Relaxed structures from a DFT study of interstitial F in C (Fd-3m)

They can include metastable forms, forms that only their symmetry keeps from distorting, and reference structures, such as a clean host or a free molecule. Many lattices were held, and may come from another functional.

A supercell with the defect (64 C and 1 F atoms, charge +1), relaxed in r2SCAN:
65
Lattice="0 0 7.1222 0 -7.1222 0 7.1222 0 0" pbc="T T T"
F 6.831 -7.118 0.289
C 4.013 -6.681 0.441
C 0.446 -3.109 0.443
C 3.974 -3.147 0.44
C 5.653 -1.482 0.362
C 2.229 -1.309 0.447
C 2.265 -4.856 0.465
C 5.823 -4.89 0.458
C 0.74 -6.391 0.709
C 4.902 -4.008 1.333
C 3.113 -2.218 1.332
C 6.662 -2.226 1.297
C 4.89 -0.458 1.305
C 3.151 -5.771 1.351
C 1.353 -3.963 1.357
C 1.439 -0.386 1.412
C 6.758 -5.634 1.468
C 5.816 -6.658 2.231
C 4.025 -4.888 2.23
C 2.232 -3.089 2.231
C 5.787 -3.108 2.219
C 0.444 -1.3 2.209
C 4.007 -1.33 2.217
C 2.29 -6.651 2.284
C 0.476 -4.8 2.314
C 4.903 -5.786 3.114
C 3.12 -3.998 3.119
C 6.681 -3.969 3.147
C 1.327 -2.207 3.109
C 4.89 -2.228 3.096
C 3.129 -0.436 3.128
C 6.68 -0.436 3.108
C 1.36 -5.757 3.156
C 0.45 -6.67 4.007
C 3.992 -6.68 3.991
C 2.237 -4.883 4.031
C 5.788 -4.898 4.008
C 0.437 -3.107 4.007
C 4.001 -3.118 4
C 2.215 -1.328 4.002
C 5.77 -1.346 3.97
C 4.836 -0.465 4.83
C 3.118 -5.789 4.905
C 6.673 -5.808 4.892
C 1.328 -4.002 4.907
C 4.889 -4.027 4.888
C 6.655 -2.26 4.856
C 3.09 -2.233 4.884
C 1.321 -0.439 4.896
C 5.708 -6.73 5.681
C 0.423 -1.386 5.727
C 2.225 -6.677 5.8
C 0.438 -4.902 5.803
C 4.011 -4.909 5.794
C 5.763 -3.153 5.767
C 2.213 -3.114 5.792
C 3.964 -1.359 5.761
C 6.412 -0.725 6.381
C 4.807 -2.316 6.645
C 4.912 -5.817 6.676
C 1.394 -5.731 6.698
C 3.114 -4.009 6.684
C 6.677 -4.008 6.675
C 1.317 -2.214 6.682
C 3.113 -0.446 6.67

A supercell with the defect (216 C and 1 F atoms, charge +1), relaxed in r2SCAN:
217
Lattice="0 0 10.6834 0 -10.6834 0 10.6834 0 0" pbc="T T T"
F 10.411 0 0.272
C 7.566 -10.252 0.435
C 5.796 -8.458 0.447
C 7.574 -6.684 0.446
C 2.228 -4.889 0.447
C 5.776 -4.909 0.443
C 9.344 -4.904 0.442
C 7.517 -3.167 0.432
C 0.437 -3.121 0.435
C 4.002 -3.112 0.445
C 9.211 -1.488 0.359
C 5.78 -1.341 0.441
C 4.02 -10.23 0.452
C 9.389 -8.45 0.461
C 2.285 -8.399 0.473
C 0.456 -6.663 0.455
C 4.021 -6.664 0.451
C 2.233 -1.307 0.451
C 0.75 -9.947 0.718
C 6.685 -9.351 1.333
C 4.912 -7.559 1.341
C 8.469 -7.568 1.34
C 3.127 -5.77 1.342
C 6.679 -5.791 1.336
C 10.241 -5.78 1.34
C 1.334 -4 1.333
C 4.894 -4.005 1.335
C 8.446 -4.018 1.328
C 3.116 -2.217 1.337
C 6.666 -2.237 1.328
C 10.222 -2.233 1.294
C 8.449 -0.464 1.302
C 4.903 -0.443 1.338
C 3.16 -9.322 1.362
C 1.364 -7.517 1.367
C 1.448 -0.384 1.423
C 10.324 -9.196 1.473
C 5.796 -10.237 2.226
C 9.382 -10.22 2.235
C 7.578 -8.459 2.224
C 4.034 -8.441 2.241
C 5.796 -6.674 2.229
C 9.355 -6.666 2.237
C 2.246 -6.646 2.243
C 0.448 -4.887 2.227
C 4.011 -4.886 2.229
C 7.566 -4.9 2.225
C 2.224 -3.106 2.222
C 5.783 -3.117 2.225
C 9.343 -3.115 2.214
C 0.449 -1.3 2.214
C 4.014 -1.329 2.232
C 7.568 -1.34 2.215
C 2.304 -10.207 2.3
C 0.483 -8.356 2.325
C 4.914 -9.342 3.126
C 8.468 -9.343 3.116
C 3.132 -7.552 3.131
C 6.686 -7.566 3.117
C 1.342 -5.766 3.129
C 4.902 -5.781 3.119
C 8.458 -5.783 3.117
C 3.117 -3.996 3.117
C 6.676 -4.007 3.112
C 10.237 -4 3.11
C 1.334 -2.213 3.107
C 4.898 -2.225 3.116
C 8.459 -2.224 3.106
C 6.682 -0.445 3.11
C 10.248 -0.432 3.118
C 1.368 -9.313 3.167
C 10.251 -7.516 3.167
C 3.153 -0.433 3.152
C 0.457 -10.226 4.019
C 4.029 -10.232 4.027
C 7.573 -10.238 4.001
C 5.798 -8.455 4.01
C 2.247 -8.438 4.038
C 9.356 -8.446 4.018
C 4.016 -6.668 4.015
C 7.571 -6.677 4.007
C 0.452 -6.646 4.036
C 2.229 -4.884 4.011
C 5.788 -4.895 4.006
C 9.348 -4.893 4.004
C 0.444 -3.108 3.998
C 4.006 -3.111 4.006
C 7.566 -3.117 3.997
C 2.231 -1.327 4.01
C 5.789 -1.335 4.002
C 9.35 -1.333 3.998
C 3.13 -9.34 4.915
C 6.681 -9.348 4.895
C 10.242 -9.342 4.903
C 1.344 -7.552 4.917
C 4.903 -7.564 4.902
C 8.459 -7.566 4.9
C 3.119 -5.78 4.903
C 6.677 -5.788 4.895
C 10.24 -5.775 4.907
C 1.335 -3.999 4.895
C 4.894 -4.006 4.895
C 8.454 -4.009 4.887
C 3.114 -2.223 4.897
C 6.673 -2.229 4.886
C 10.236 -2.225 4.887
C 1.34 -0.441 4.901
C 4.902 -0.443 4.901
C 8.457 -0.446 4.888
C 2.23 -10.235 5.793
C 5.783 -10.24 5.781
C 9.346 -10.24 5.78
C 0.449 -8.454 5.795
C 4.013 -8.454 5.798
C 7.568 -8.459 5.785
C 2.23 -6.67 5.799
C 5.789 -6.678 5.789
C 9.348 -6.679 5.789
C 0.443 -4.895 5.787
C 4.006 -4.894 5.789
C 7.565 -4.902 5.781
C 2.224 -3.114 5.785
C 5.781 -3.119 5.78
C 9.342 -3.125 5.771
C 0.443 -1.337 5.78
C 4.002 -1.335 5.786
C 7.558 -1.342 5.769
C 8.442 -2.243 6.65
C 8.451 -9.354 6.669
C 1.337 -9.348 6.681
C 4.898 -9.348 6.681
C 3.119 -7.565 6.686
C 6.677 -7.572 6.678
C 10.239 -7.571 6.682
C 1.335 -5.785 6.683
C 4.894 -5.789 6.678
C 8.454 -5.797 6.673
C 3.111 -4.006 6.677
C 6.668 -4.015 6.668
C 10.232 -4.02 6.662
C 1.329 -2.229 6.672
C 4.885 -2.23 6.67
C 6.657 -0.451 6.655
C 10.231 -0.453 6.664
C 3.113 -0.444 6.68
C 7.532 -10.25 7.53
C 0.436 -3.141 7.541
C 9.322 -1.361 7.523
C 0.441 -10.245 7.56
C 4.004 -10.239 7.57
C 2.225 -8.459 7.575
C 5.787 -8.46 7.57
C 9.346 -8.467 7.567
C 0.444 -6.682 7.572
C 4.006 -6.678 7.572
C 7.566 -6.687 7.566
C 2.224 -4.897 7.57
C 5.781 -4.904 7.564
C 9.341 -4.913 7.556
C 3.997 -3.119 7.565
C 7.553 -3.132 7.551
C 2.22 -1.336 7.568
C 5.769 -1.344 7.553
C 8.44 -4.037 8.437
C 10.21 -2.284 8.399
C 6.645 -2.245 8.436
C 8.383 -0.476 8.379
C 6.673 -9.356 8.453
C 10.232 -9.377 8.451
C 3.115 -9.347 8.464
C 1.335 -7.573 8.465
C 4.898 -7.57 8.46
C 8.461 -7.577 8.46
C 3.113 -5.787 8.46
C 6.672 -5.8 8.454
C 10.236 -5.794 8.456
C 1.329 -4.009 8.455
C 4.884 -4.013 8.453
C 3.109 -2.224 8.458
C 1.318 -0.446 8.455
C 4.89 -0.448 8.454
C 9.261 -10.3 9.235
C 5.782 -10.243 9.343
C 7.577 -8.47 9.349
C 5.788 -6.685 9.348
C 9.35 -6.683 9.349
C 0.442 -4.902 9.345
C 4.001 -4.898 9.348
C 7.555 -4.917 9.341
C 9.316 -3.166 9.319
C 2.218 -3.111 9.348
C 5.767 -3.131 9.34
C 0.416 -1.401 9.276
C 7.516 -1.37 9.315
C 4.003 -1.335 9.347
C 2.229 -10.237 9.365
C 0.444 -8.464 9.369
C 4.012 -8.455 9.354
C 2.228 -6.674 9.354
C 9.965 -0.736 9.933
C 8.469 -9.383 10.235
C 4.903 -9.346 10.24
C 6.685 -7.575 10.24
C 10.248 -7.562 10.246
C 3.142 -7.542 10.248
C 1.339 -5.781 10.241
C 4.896 -5.789 10.24
C 8.456 -5.796 10.236
C 3.111 -4.002 10.239
C 6.647 -4.037 10.232
C 10.228 -4.02 10.228
C 8.359 -2.328 10.2
C 1.314 -2.22 10.24
C 4.888 -2.229 10.235
C 6.664 -0.458 10.226
C 3.124 -0.438 10.242
C 1.407 -9.282 10.267

A supercell with the defect (64 C and 1 F atoms, charge +1), relaxed in HSE06 with r2SCAN's correction to the forces for the k-mesh:
65
Lattice="0 0 7.0868 0 -7.0868 0 7.0868 0 0" pbc="T T T"
F 6.801 0 0.286
C 3.995 -6.651 0.438
C 0.446 -3.098 0.44
C 3.957 -3.135 0.438
C 5.628 -1.477 0.362
C 2.221 -1.307 0.445
C 5.796 -4.87 0.455
C 2.255 -4.836 0.462
C 0.736 -6.364 0.704
C 3.135 -5.745 1.344
C 4.878 -3.99 1.327
C 3.099 -2.209 1.326
C 6.63 -2.217 1.293
C 4.868 -0.458 1.3
C 1.347 -3.947 1.351
C 1.433 -0.389 1.407
C 6.723 -5.61 1.461
C 5.789 -6.629 2.217
C 4.007 -4.867 2.218
C 2.224 -3.078 2.22
C 5.761 -3.096 2.207
C 0.445 -1.298 2.197
C 3.99 -1.327 2.206
C 2.281 -6.621 2.272
C 0.477 -4.781 2.301
C 4.879 -5.76 3.099
C 1.354 -5.732 3.14
C 3.105 -3.98 3.104
C 6.647 -3.952 3.132
C 1.321 -2.199 3.094
C 4.867 -2.219 3.081
C 3.115 -0.437 3.113
C 6.647 -0.436 3.094
C 0.45 -6.641 3.986
C 3.975 -6.649 3.97
C 2.229 -4.862 4.01
C 5.762 -4.878 3.986
C 0.438 -3.095 3.986
C 3.984 -3.106 3.98
C 2.207 -1.325 3.981
C 5.745 -1.342 3.95
C 6.623 -2.251 4.833
C 4.813 -0.466 4.807
C 3.104 -5.762 4.881
C 6.64 -5.78 4.868
C 1.322 -3.984 4.883
C 4.865 -4.009 4.864
C 3.075 -2.224 4.86
C 1.316 -0.44 4.872
C 5.682 -6.698 5.652
C 5.738 -3.14 5.738
C 0.425 -1.384 5.697
C 3.948 -1.355 5.731
C 2.216 -6.647 5.769
C 0.439 -4.881 5.772
C 3.994 -4.888 5.764
C 2.205 -3.103 5.763
C 6.381 -0.722 6.353
C 4.888 -5.789 6.643
C 6.645 -3.989 6.642
C 4.784 -2.306 6.611
C 1.313 -2.206 6.649
C 3.099 -0.446 6.638
C 1.388 -5.703 6.663
C 3.099 -3.991 6.65

A supercell with the defect (64 C and 1 F atoms, charge +1), relaxed in PBEsol with r2SCAN's correction to the forces for the k-mesh:
65
Lattice="0 0 7.1099 0 -7.1099 0 7.1099 0 0" pbc="T T T"
F 6.809 0 0.301
C 4.008 -6.673 0.439
C 0.448 -3.108 0.441
C 3.969 -3.147 0.439
C 5.645 -1.485 0.364
C 2.229 -1.312 0.446
C 2.262 -4.853 0.464
C 5.815 -4.886 0.456
C 0.743 -6.383 0.706
C 3.146 -5.763 1.348
C 4.894 -4.003 1.331
C 3.109 -2.217 1.331
C 6.652 -2.224 1.297
C 4.882 -0.46 1.305
C 1.352 -3.96 1.355
C 1.438 -0.392 1.409
C 6.745 -5.625 1.467
C 5.807 -6.65 2.226
C 4.02 -4.883 2.226
C 2.232 -3.088 2.227
C 5.78 -3.106 2.214
C 0.446 -1.302 2.203
C 4.002 -1.332 2.213
C 2.289 -6.642 2.279
C 0.48 -4.795 2.31
C 4.895 -5.778 3.109
C 3.116 -3.993 3.114
C 6.669 -3.963 3.143
C 1.325 -2.206 3.104
C 4.883 -2.227 3.091
C 3.125 -0.439 3.124
C 6.669 -0.437 3.103
C 1.359 -5.75 3.151
C 0.453 -6.662 3.998
C 3.988 -6.671 3.983
C 2.236 -4.878 4.023
C 5.781 -4.893 3.999
C 0.44 -3.104 4
C 3.998 -3.117 3.992
C 2.215 -1.329 3.994
C 5.763 -1.347 3.963
C 6.644 -2.257 4.85
C 4.829 -0.468 4.823
C 3.115 -5.781 4.897
C 6.663 -5.798 4.883
C 1.327 -3.997 4.899
C 4.881 -4.022 4.88
C 3.085 -2.232 4.875
C 1.321 -0.441 4.887
C 5.702 -6.718 5.67
C 0.43 -1.386 5.718
C 3.961 -1.36 5.75
C 2.225 -6.669 5.787
C 0.44 -4.897 5.79
C 4.008 -4.904 5.783
C 5.757 -3.15 5.756
C 2.213 -3.113 5.781
C 6.402 -0.727 6.368
C 4.798 -2.315 6.632
C 4.906 -5.808 6.665
C 1.391 -5.724 6.682
C 3.109 -4.006 6.671
C 6.667 -4.002 6.664
C 1.318 -2.213 6.671
C 3.11 -0.448 6.659
